Relaxed structures: Zr2PbSi

Films of Zr2PbSi with (100) faces were cut to different thicknesses. Each has the bulk's composition, and bare surfaces. Indices refer to the conventional cell of the ordered crystal (Pmn21). The in-plane lattice was held at the bulk's, and all atoms relaxed.

Zr2PbSi (Pmn21), relaxed in PBE (Quantum ESPRESSO):
{"group": "Pmn2_1", "cell": {"a": 3.991, "b": 7.511, "c": 5.742}, "sites": [["Pb", "2a", 0, 0.1929, 0.8472], ["Si", "2a", 0, 0.6843, 0.6724], ["Zr", "2a", 0, 0.1052, 0.3574], ["Zr", "2a", 0, 0.5591, 0.1231]]}

The (100) surface of Zr2PbSi (Pmn21), 4.0 Å film, relaxed in PBE (Quantum ESPRESSO):
8
Lattice="7.5096 0 0 0 5.7421 0 0 0 14.9921" pbc="T T F"
Pb 1.716 5.203 5.676
Si 5.293 3.454 6.734
Zr 4.54 0.68 6.842
Zr 0.301 2.148 6.98
Zr 7.209 5.019 8.012
Zr 2.97 3.551 8.15
Si 2.216 0.583 8.258
Pb 5.794 2.332 9.316

The (100) surface of Zr2PbSi (Pmn21), 6.0 Å film, relaxed in PBE (Quantum ESPRESSO):
12
Lattice="7.5096 0 0 0 5.7421 0 0 0 16.9842" pbc="T T F"
Pb 1.475 5.186 6.114
Si 5.392 3.593 6.415
Zr 4.242 0.384 6.692
Zr 0.586 2.363 6.776
Si 2.244 0.949 8.492
Pb 5.833 1.93 8.492
Zr 3.222 3.639 8.492
Zr 6.922 4.883 8.492
Zr 0.586 2.363 10.208
Zr 4.242 0.384 10.292
Si 5.392 3.593 10.569
Pb 1.475 5.186 10.871

The (100) surface of Zr2PbSi (Pmn21), 8.0 Å film, relaxed in PBE (Quantum ESPRESSO):
16
Lattice="7.5096 0 0 0 5.7421 0 0 0 18.9762" pbc="T T F"
Pb 1.563 5.217 6.182
Si 5.412 3.278 6.462
Zr 4.377 0.643 6.75
Zr 0.577 2.33 6.778
Zr 6.739 4.885 8.307
Si 2.332 1.072 8.441
Zr 3.421 3.607 8.363
Pb 6.041 1.936 8.791
Pb 1.469 4.807 10.185
Si 5.178 3.943 10.536
Zr 4.089 0.736 10.613
Zr 0.77 2.014 10.669
Zr 3.133 3.514 12.226
Zr 6.933 5.202 12.198
Si 2.097 0.407 12.514
Pb 5.947 2.345 12.794
